MgLiP (P-62m)

This crystal was modelled from MgAgP (P-62m; itself made from CaAgP by substitution) by replacing Ag by Li.

How was it computed?
The geometry is from PBE (our DFT code, 420 eV cutoff) under symmetry constraints. Single-point runs followed with the hybrid HSEsol (VASP) and r2SCAN (VASP). Values from the machine-learned potential PET-OMat-S follow a separate relaxation.

Computing times, on virtual CPUs of a shared Intel Xeon (Granite Rapids) server
Method | k-points | One run
PBE (our DFT code) | 5×5×8 | 43 s on 1 CPU
r2SCAN (VASP) | 5×5×8 | not given
HSEsol (VASP) | 3×3×4 | not given
PET-OMat-S | n/a | under 1 s on 1 CPU
One run is the wall time to compute the 9-atom cell from scratch, at fixed geometry with those k-points, plus any analysis of its bands, orbitals and charges, which differs between methods.

The formation energy's elemental references include orthorhombic P.

Where are the atoms?
The crystal is hexagonal (P-62m). Its primitive cell in POSCAR format:
MgLiP
1.0
6.55 0 0
-3.275 5.6725 0
0 0 3.8525
Mg P Li
3 3 3
Direct
0.5921 0 0.5
0.4079 0.4079 0.5
0 0.5921 0.5
0 0 0.5
0.3333 0.6667 0
0.6667 0.3333 0
0.2425 0 0
0.7575 0.7575 0
0 0.2425 0

What does the calculation predict?
Property | Method and value
Band gap (eV) | PBE gives 0.30, HSEsol gives 0.87, r2SCAN gives 0.69
Formation energy (eV/atom) | PBE gives −0.713, PET-OMat-S gives −0.718
Volume per atom (Å³) | PBE gives 15.90, PET-OMat-S gives 15.88
Bulk modulus (GPa) | PBE gives 59, PET-OMat-S gives 59
Harmonic-mean electron mass (m_e) | r2SCAN gives 0.306
Harmonic-mean hole mass (m_e) | PBE gives 0.33, r2SCAN gives 0.37

In PBE the gap is indirect; the valence edge is mainly P p; the conduction edge is mainly Mg s.

What has been measured?
A sample of this composition has been made, with a cell that fits F-43m (Beleanu et al., 2011).

What is known of its stability?
At 0 K, PBE finds no imaginary vibration at the zone centre.